Relaxed structures: KCeS2

In KCeS2, one Ce atom in 7 was replaced by Ba or La. All runs used one cell of 28 atoms, in which the atoms and the lattice relaxed.

KCeS2 (R-3m), spin-polarized, relaxed in PBEsol:
{"group": "R-3m", "cell": {"a": 4.142, "c": 21.749}, "sites": [["Ce", "3b", 0, 0, 0.5], ["K", "3a", 0, 0, 0], ["S", "6c", 0, 0, 0.2358]]}

Ba substituting for Ce in KCeS2 (R-3m), 1 in 7, spin-polarized, relaxed in PBEsol:
{"group": "R-3", "cell": {"a": 11.109, "c": 21.686}, "sites": [["Ba", "3b", 0, 0, 0.5], ["Ce", "18f", 0.046, 0.2367, 0.1669], ["K", "3a", 0, 0, 0], ["K", "18f", 0.0532, 0.2374, 0.6652], ["S", "6c", 0, 0, 0.2347], ["S", "18f", 0.0446, 0.2362, 0.9014], ["S", "18f", 0.0528, 0.2601, 0.429]]}

La substituting for Ce in KCeS2 (R-3m), 1 in 7, spin-polarized, relaxed in PBEsol:
{"group": "R-3", "cell": {"a": 11.015, "c": 21.72}, "sites": [["Ce", "18f", 0.0467, 0.8097, 0.6667], ["K", "3b", 0, 0, 0.5], ["K", "18f", 0.0487, 0.8103, 0.1665], ["La", "3a", 0, 0, 0], ["S", "6c", 0, 0, 0.2641], ["S", "18f", 0.0468, 0.8091, 0.4023], ["S", "18f", 0.0486, 0.8063, 0.9305]]}
